Relaxed structures: TiO2

In TiO2, one Ti atom in 8 was replaced by Ce or Lu. All runs used one cell of 24 atoms, in which the atoms and the lattice relaxed.

TiO2 (Pnma), relaxed in GAM (VASP):
{"group": "Pnma", "cell": {"a": 9.596, "b": 2.99, "c": 4.991}, "sites": [["O", "4c", 0.0305, 0.75, 0.2072], ["O", "4c", 0.2362, 0.75, 0.8839], ["Ti", "4c", 0.1384, 0.25, 0.1063]]}

Ce substituting for Ti in TiO2 (Pnma), 1 in 8, relaxed in HSE06 (our DFT code):
24
Lattice="0.0808 3.0418 4.8232 0.0808 -3.0418 4.8232 9.8441 0 0.1532" pbc="T T T"
O 5.3 -0.736 1.558
O 2.876 0.76 1.838
Ti 6.393 0.76 2.211
Ti 3.773 -0.659 2.786
O 7.136 -0.798 3.242
O 4.751 0.76 3.515
O 9.246 0.76 3.748
O 9.371 -2.281 3.888
O 2.567 -0.497 4.294
O 2.567 2.018 4.294
Ti 8.493 -0.695 4.566
Ti 8.493 2.216 4.566
Ce 1.503 -2.281 4.787
Ti 1.575 0.76 5.427
O 0.334 -0.613 5.613
O 7.604 0.76 5.633
O 0.334 2.134 5.613
O 7.653 -2.281 5.685
O 5.38 -0.785 6.381
O 2.578 0.76 6.955
Ti 6.349 0.76 7.072
Ti 3.853 -0.862 7.609
O 7.217 -0.723 8.066
O 4.721 0.76 8.248

Ce substituting for Ti in TiO2 (Pnma), 1 in 8, relaxed in PBEsol (our DFT code):
24
Lattice="0.0862 3.0365 4.782 0.0862 -3.0365 4.782 9.848 0 0.1627" pbc="T T T"
O 5.275 -0.729 1.517
O 2.859 0.759 1.864
Ti 6.377 0.759 2.159
Ti 3.781 -0.659 2.799
O 7.14 -0.801 3.187
O 4.778 0.759 3.522
O 9.279 0.759 3.669
O 9.401 -2.277 3.808
O 2.61 -0.478 4.335
O 2.61 1.997 4.335
Ti 8.514 -0.696 4.495
Ti 8.514 2.214 4.495
Ce 1.511 -2.277 4.747
Ti 1.578 0.759 5.446
O 7.668 -2.277 5.602
O 0.318 -0.613 5.569
O 7.613 0.759 5.556
O 0.318 2.132 5.569
O 5.361 -0.789 6.299
O 2.548 0.759 7.008
Ti 6.351 0.759 6.985
Ti 3.867 -0.86 7.581
O 7.226 -0.717 7.969
O 4.748 0.759 8.208

Ce substituting for Ti in TiO2 (Pnma), 1 in 8, relaxed in r2SCAN (our DFT code):
24
Lattice="0.0827 3.0528 4.7805 0.0827 -3.0528 4.7805 9.8756 0 0.155" pbc="T T T"
O 5.281 -0.737 1.512
O 2.871 0.763 1.887
Ti 6.393 0.763 2.131
Ti 3.792 -0.661 2.824
O 7.167 -0.802 3.158
O 4.801 0.763 3.525
O 9.313 0.763 3.655
O 9.426 -2.29 3.794
O 2.613 -0.485 4.348
O 2.613 2.012 4.348
Ti 8.534 -0.701 4.463
Ti 8.534 2.227 4.463
Ce 1.513 -2.29 4.776
Ti 1.567 0.763 5.454
O 7.621 0.763 5.527
O 7.676 -2.29 5.574
O 0.309 -0.613 5.577
O 0.309 2.139 5.577
O 5.364 -0.79 6.292
Ti 6.362 0.763 6.948
O 2.548 0.763 7.008
Ti 3.875 -0.865 7.605
O 7.249 -0.724 7.938
O 4.761 0.763 8.207

Ce substituting for Ti in TiO2 (Pnma), 1 in 8, relaxed in GAM (VASP):
24
Lattice="0.0828 3.0826 4.9648 0.0828 -3.0826 4.9648 10.0029 0 0.159" pbc="T T T"
O 5.381 -0.748 1.595
O 2.933 0.771 2.034
Ti 6.453 0.771 2.107
Ti 3.817 -0.674 3.041
O 7.313 -0.813 3.22
O 4.861 0.771 3.661
O 9.443 0.771 3.84
O 9.548 -2.312 4.015
Ti 8.595 -0.718 4.536
O 2.619 -0.527 4.494
O 2.619 2.068 4.494
Ti 8.595 2.26 4.536
Ce 1.502 -2.312 5.196
O 7.719 -2.312 5.74
Ti 1.606 0.771 5.686
O 7.674 0.771 5.678
O 0.34 -0.595 5.84
O 0.34 2.137 5.84
O 5.464 -0.794 6.56
Ti 6.454 0.771 7.095
O 2.639 0.771 7.171
Ti 3.9 -0.867 8.006
O 7.396 -0.728 8.184
O 4.812 0.771 8.495

Ce substituting for Ti in TiO2 (Pnma), 1 in 8, relaxed in r2SCAN+D3(BJ)-ATM (our DFT code):
24
Lattice="0.0851 3.0479 4.7437 0.0851 -3.0479 4.7437 9.8088 0 0.1599" pbc="T T T"
O 5.211 -0.737 1.484
O 2.828 0.762 1.942
Ti 6.336 0.762 2.066
Ti 3.771 -0.662 2.858
O 7.141 -0.8 3.069
O 4.801 0.762 3.523
O 9.297 0.762 3.594
O 9.402 -2.286 3.74
Ti 8.491 -0.699 4.38
O 2.619 -0.483 4.391
O 2.619 2.007 4.391
Ti 8.491 2.223 4.38
Ce 1.503 -2.286 4.802
O 7.554 0.762 5.419
O 7.609 -2.286 5.467
Ti 1.544 0.762 5.469
O 0.28 -0.609 5.552
O 0.28 2.133 5.552
O 5.296 -0.787 6.227
Ti 6.314 0.762 6.844
O 2.518 0.762 7.029
Ti 3.856 -0.862 7.602
O 7.226 -0.724 7.813
O 4.76 0.762 8.172

Lu substituting for Ti in TiO2 (Pnma), 1 in 8, spin-polarized, relaxed in HSE06 (our DFT code):
24
Lattice="0.0055 3.0291 4.9567 0.0055 -3.0291 4.9567 9.723 0 0.0104" pbc="T T T"
O 5.252 -0.748 1.571
O 2.801 0.757 1.767
Ti 6.229 0.757 2.337
Ti 3.617 -0.698 2.764
O 7.05 -0.732 3.316
O 4.628 0.757 3.495
O 9.115 0.757 3.804
O 9.156 -2.272 3.988
O 2.368 -0.578 4.144
O 2.368 2.092 4.144
Ti 8.284 -0.801 4.772
Ti 8.284 2.316 4.772
Lu 1.405 -2.272 5.064
Ti 1.555 0.757 5.305
O 0.242 -0.538 5.697
O 0.242 2.052 5.697
O 7.48 -2.272 5.814
O 7.437 0.757 5.793
O 5.258 -0.767 6.527
O 2.641 0.757 6.741
Ti 6.183 0.757 7.191
Ti 3.623 -0.816 7.72
O 7.056 -0.782 8.272
O 4.534 0.757 8.392

Lu substituting for Ti in TiO2 (Pnma), 1 in 8, spin-polarized, relaxed in PBEsol (our DFT code):
24
Lattice="0.011 3.0106 4.9572 0.011 -3.0106 4.9572 9.5625 0 0.0208" pbc="T T T"
O 5.121 -0.744 1.53
O 2.732 0.753 1.815
Ti 6.141 0.753 2.208
Ti 3.526 -0.704 2.811
O 6.989 -0.756 3.216
O 4.57 0.753 3.505
O 9.142 0.753 3.938
O 9.121 -2.258 3.961
O 2.291 -0.563 4.194
O 2.291 2.068 4.194
Ti 8.211 -0.736 4.684
Ti 8.211 2.241 4.684
Lu 1.419 -2.258 5.13
Ti 1.364 0.753 5.358
O 7.337 -2.258 5.718
O 7.29 0.753 5.689
O 0.219 -0.638 5.894
O 0.219 2.143 5.894
O 5.132 -0.762 6.487
O 2.556 0.753 6.783
Ti 6.092 0.753 7.16
Ti 3.537 -0.802 7.769
O 7 -0.75 8.173
O 4.501 0.753 8.427

Lu substituting for Ti in TiO2 (Pnma), 1 in 8, spin-polarized, relaxed in r2SCAN (our DFT code):
24
Lattice="-0.0118 3.0308 4.9495 -0.0118 -3.0308 4.9495 9.7003 0 -0.0234" pbc="T T T"
O 5.189 -0.749 1.511
O 2.758 0.758 1.817
Ti 6.194 0.758 2.226
Ti 3.596 -0.7 2.811
O 7.054 -0.731 3.203
O 4.64 0.758 3.499
O 9.156 0.758 3.789
O 9.167 -2.273 3.917
O 2.359 -0.582 4.2
O 2.359 2.098 4.2
Ti 8.257 -0.797 4.675
Ti 8.257 2.312 4.675
Lu 1.386 -2.273 5.101
Ti 1.5 0.758 5.349
O 7.412 -2.273 5.698
O 0.201 -0.559 5.749
O 7.377 0.758 5.683
O 0.201 2.074 5.749
O 5.178 -0.766 6.461
O 2.581 0.758 6.796
Ti 6.133 0.758 7.092
Ti 3.584 -0.816 7.761
O 7.043 -0.784 8.153
O 4.537 0.758 8.393

Lu substituting for Ti in TiO2 (Pnma), 1 in 8, spin-polarized, relaxed in GAM (VASP):
24
Lattice="-0.0278 3.0736 5.051 -0.0278 -3.0736 5.051 9.8553 0 -0.0549" pbc="T T T"
O 5.301 -0.751 1.52
O 2.798 0.768 1.912
Ti 6.292 0.768 2.127
Ti 3.63 -0.69 2.959
O 7.173 -0.739 3.224
O 4.708 0.768 3.557
O 9.246 0.768 3.844
O 9.299 -2.305 3.985
O 2.412 -0.596 4.323
O 2.412 2.132 4.323
Ti 8.364 -0.802 4.661
Ti 8.364 2.339 4.661
Lu 1.413 -2.305 5.265
Ti 1.476 0.768 5.531
O 7.504 -2.305 5.755
O 7.463 0.768 5.757
O 0.199 -0.565 5.854
O 0.199 2.102 5.854
O 5.273 -0.785 6.571
O 2.545 0.768 6.964
Ti 6.216 0.768 7.127
Ti 3.602 -0.847 8.01
O 7.146 -0.798 8.275
O 4.559 0.768 8.508

Lu substituting for Ti in TiO2 (Pnma), 1 in 8, spin-polarized, relaxed in r2SCAN+D3(BJ)-ATM (our DFT code):
24
Lattice="-0.0141 3.0253 4.9127 -0.0141 -3.0253 4.9127 9.6342 0 -0.0281" pbc="T T T"
O 5.112 -0.748 1.469
O 2.714 0.756 1.88
Ti 6.135 0.756 2.138
Ti 3.576 -0.698 2.851
O 7.033 -0.73 3.091
O 4.647 0.756 3.494
O 9.146 0.756 3.732
O 9.14 -2.269 3.845
O 2.374 -0.575 4.258
O 2.374 2.088 4.258
Ti 8.205 -0.794 4.575
Ti 8.205 2.307 4.575
Lu 1.372 -2.269 5.111
Ti 1.466 0.756 5.378
O 7.329 -2.269 5.567
O 7.296 0.756 5.554
O 0.165 -0.565 5.734
O 0.165 2.078 5.734
O 5.098 -0.765 6.382
O 2.519 0.756 6.847
Ti 6.079 0.756 6.978
Ti 3.562 -0.814 7.763
O 7.019 -0.782 8.003
O 4.542 0.756 8.352
